Crystal record: BaCaCu2Ag2 (P-3m1)

BaCaCu2Ag2 was modelled from BaCaAu2Ag2 (P-3m1) by replacing Au by Cu.

The geometry is from r2SCAN (our DFT code, 500 eV cutoff) under symmetry constraints. Values from the hybrid HSE06 (our DFT code) follow a separate relaxation.

Computing times, on virtual CPUs of a shared AMD EPYC server
Method | k-points | One run
r2SCAN (our DFT code) | 9×9×5 | 47 s on 1 CPU
r2SCAN+SOC (our DFT code) | 9×9×5 | 59 s on 2 CPUs
HSE06 (our DFT code) | 7×7×4 | 49 s on 4 CPUs
One run is the wall time to compute the 6-atom cell from scratch, at fixed geometry with those k-points, plus any analysis of its bands, orbitals and charges, which differs between methods.

The plasma energy is the unscreened one, from the bands' slopes on the Fermi surface, which was sampled on a fine grid of its own, and not on the k-mesh. It is not the plasmon's energy, which is shifted by transitions between bands. Among metals that have been measured, Drude fits to optical data mostly come within 10% of such values for simple and noble metals. They are up to about 40% lower for transition metals and their compounds, and lower still for strongly correlated ones. The mean over directions is a root mean square, and can be far from the value in any one direction: here the values in the basal plane and along c differ by a factor of up to 1.7. The product ρλ of resistivity and mean free path follows from the Fermi surface alone, which was sampled on a fine grid of its own, and not on the k-mesh. It assumes one mean free path λ for all electrons, and gives neither ρ nor λ by itself. The smaller it is, the less resistivity a thin film's or wire's surfaces add. As a guide to real films it is rough: among metals that have been measured, fits to resistivity against thickness match it for some, and are larger for most, at times tenfold. The mean over directions is a harmonic one, and can be far from the value in any one direction: here the values in the basal plane and along c differ by a factor of up to 2.0. HSE06 tends to make a metal's bands too wide and its moments too large, so a GGA is often nearer to measurement.

The crystal is trigonal, P-3m1 (No. 164), with a = 4.556 Å, c = 8.032 Å. Its sites are Ca 1b (0, 0, 1/2); Ag 2d (1/3, 2/3, 0.296); Ba 1a (0, 0, 0); Cu 2d (2/3, 1/3, 0.300).

Method | Formation energy (eV/atom) | Volume per atom (Å³) | Drude plasma energy (mean over directions), in eV | Resistivity times mean free path, ρλ (mean over directions), in 10⁻¹⁶ Ω m²
r2SCAN | −0.139 | 24.06 | 4.18 | 20.4
HSE06 | −0.153 | 25.04 | n/a | n/a

It has no band gap in r2SCAN. It has none in HSE06 either. Local-orbital LDA in the program SIESTA disagrees on the volume per atom, giving 21.99 Å³.

At 0 K, HSE06 finds no imaginary vibration at the zone centre, though the machine-learned potential PET-OMAD-S finds it unstable, with imaginary vibration in a supercell of 48 atoms (down to 25i cm⁻¹).